Relaxed structures: Hf3ZrO

In Hf3ZrO, one O atom in 8 was replaced by N or S. All runs used one cell of 40 atoms, in which the atoms and the lattice relaxed.

Hf3ZrO (Pm-3m), relaxed in r2SCAN+D3(BJ)-ATM:
{"group": "Pm-3m", "cell": {"a": 4.496}, "sites": [["Hf", "3c", 0, 0.5, 0.5], ["O", "1b", 0.5, 0.5, 0.5], ["Zr", "1a", 0, 0, 0]]}

Hf3ZrO (Pm-3m), relaxed in HSE06:
{"group": "Pm-3m", "cell": {"a": 4.52}, "sites": [["Hf", "3c", 0, 0.5, 0.5], ["O", "1b", 0.5, 0.5, 0.5], ["Zr", "1a", 0, 0, 0]]}

Hf3ZrO (Pm-3m), relaxed in HSE12s:
{"group": "Pm-3m", "cell": {"a": 4.52}, "sites": [["Hf", "3c", 0, 0.5, 0.5], ["O", "1b", 0.5, 0.5, 0.5], ["Zr", "1a", 0, 0, 0]]}

N substituting for O in Hf3ZrO (Pm-3m), 1 in 8, relaxed in r2SCAN:
{"group": "Pm-3m", "cell": {"a": 9.017}, "sites": [["Hf", "6e", 0, 0, 0.2474], ["Hf", "6f", 0.2501, 0.5, 0.5], ["Hf", "12h", 0, 0.2497, 0.5], ["N", "1a", 0, 0, 0], ["O", "1b", 0.5, 0.5, 0.5], ["O", "3c", 0, 0.5, 0.5], ["O", "3d", 0, 0, 0.5], ["Zr", "8g", 0.2513, 0.2513, 0.2513]]}

N substituting for O in Hf3ZrO (Pm-3m), 1 in 8, relaxed in PBEsol:
{"group": "Pm-3m", "cell": {"a": 8.933}, "sites": [["Hf", "6e", 0, 0, 0.2475], ["Hf", "6f", 0.2501, 0.5, 0.5], ["Hf", "12h", 0, 0.2497, 0.5], ["N", "1a", 0, 0, 0], ["O", "1b", 0.5, 0.5, 0.5], ["O", "3c", 0, 0.5, 0.5], ["O", "3d", 0, 0, 0.5], ["Zr", "8g", 0.2512, 0.2512, 0.2512]]}

N substituting for O in Hf3ZrO (Pm-3m), 1 in 8, relaxed in r2SCAN+D3(BJ)-ATM:
{"group": "Pm-3m", "cell": {"a": 8.992}, "sites": [["Hf", "6e", 0, 0, 0.2475], ["Hf", "6f", 0.2502, 0.5, 0.5], ["Hf", "12h", 0, 0.2497, 0.5], ["N", "1a", 0, 0, 0], ["O", "1b", 0.5, 0.5, 0.5], ["O", "3c", 0, 0.5, 0.5], ["O", "3d", 0, 0, 0.5], ["Zr", "8g", 0.2512, 0.2512, 0.2512]]}

N substituting for O in Hf3ZrO (Pm-3m), 1 in 8, relaxed in HSE06:
{"group": "Pm-3m", "cell": {"a": 9.038}, "sites": [["Hf", "6e", 0, 0, 0.2473], ["Hf", "6f", 0.2503, 0.5, 0.5], ["Hf", "12h", 0, 0.2497, 0.5], ["N", "1a", 0, 0, 0], ["O", "1b", 0.5, 0.5, 0.5], ["O", "3c", 0, 0.5, 0.5], ["O", "3d", 0, 0, 0.5], ["Zr", "8g", 0.2511, 0.2511, 0.2511]]}

S substituting for O in Hf3ZrO (Pm-3m), 1 in 8, relaxed in r2SCAN:
{"group": "Pm-3m", "cell": {"a": 9.093}, "sites": [["Hf", "6e", 0, 0, 0.2659], ["Hf", "6f", 0.2513, 0.5, 0.5], ["Hf", "12h", 0, 0.2521, 0.5], ["O", "1b", 0.5, 0.5, 0.5], ["O", "3c", 0, 0.5, 0.5], ["O", "3d", 0, 0, 0.5], ["S", "1a", 0, 0, 0], ["Zr", "8g", 0.2507, 0.2507, 0.2507]]}

S substituting for O in Hf3ZrO (Pm-3m), 1 in 8, relaxed in PBEsol:
{"group": "Pm-3m", "cell": {"a": 9.007}, "sites": [["Hf", "6e", 0, 0, 0.2655], ["Hf", "6f", 0.2513, 0.5, 0.5], ["Hf", "12h", 0, 0.252, 0.5], ["O", "1b", 0.5, 0.5, 0.5], ["O", "3c", 0, 0.5, 0.5], ["O", "3d", 0, 0, 0.5], ["S", "1a", 0, 0, 0], ["Zr", "8g", 0.2511, 0.2511, 0.2511]]}

S substituting for O in Hf3ZrO (Pm-3m), 1 in 8, relaxed in r2SCAN+D3(BJ)-ATM:
{"group": "Pm-3m", "cell": {"a": 9.067}, "sites": [["Hf", "6e", 0, 0, 0.2657], ["Hf", "6f", 0.2513, 0.5, 0.5], ["Hf", "12h", 0, 0.252, 0.5], ["O", "1b", 0.5, 0.5, 0.5], ["O", "3c", 0, 0.5, 0.5], ["O", "3d", 0, 0, 0.5], ["S", "1a", 0, 0, 0], ["Zr", "8g", 0.2508, 0.2508, 0.2508]]}

S substituting for O in Hf3ZrO (Pm-3m), 1 in 8, relaxed in HSE06:
{"group": "Pm-3m", "cell": {"a": 9.114}, "sites": [["Hf", "6e", 0, 0, 0.2661], ["Hf", "6f", 0.2513, 0.5, 0.5], ["Hf", "12h", 0, 0.2519, 0.5], ["O", "1b", 0.5, 0.5, 0.5], ["O", "3c", 0, 0.5, 0.5], ["O", "3d", 0, 0, 0.5], ["S", "1a", 0, 0, 0], ["Zr", "8g", 0.2504, 0.2504, 0.2504]]}

S substituting for O in Hf3ZrO (Pm-3m), 1 in 8, relaxed in HSE12s:
{"group": "Pm-3m", "cell": {"a": 9.116}, "sites": [["Hf", "6e", 0, 0, 0.2664], ["Hf", "6f", 0.2514, 0.5, 0.5], ["Hf", "12h", 0, 0.2519, 0.5], ["O", "1b", 0.5, 0.5, 0.5], ["O", "3c", 0, 0.5, 0.5], ["O", "3d", 0, 0, 0.5], ["S", "1a", 0, 0, 0], ["Zr", "8g", 0.2504, 0.2504, 0.2504]]}
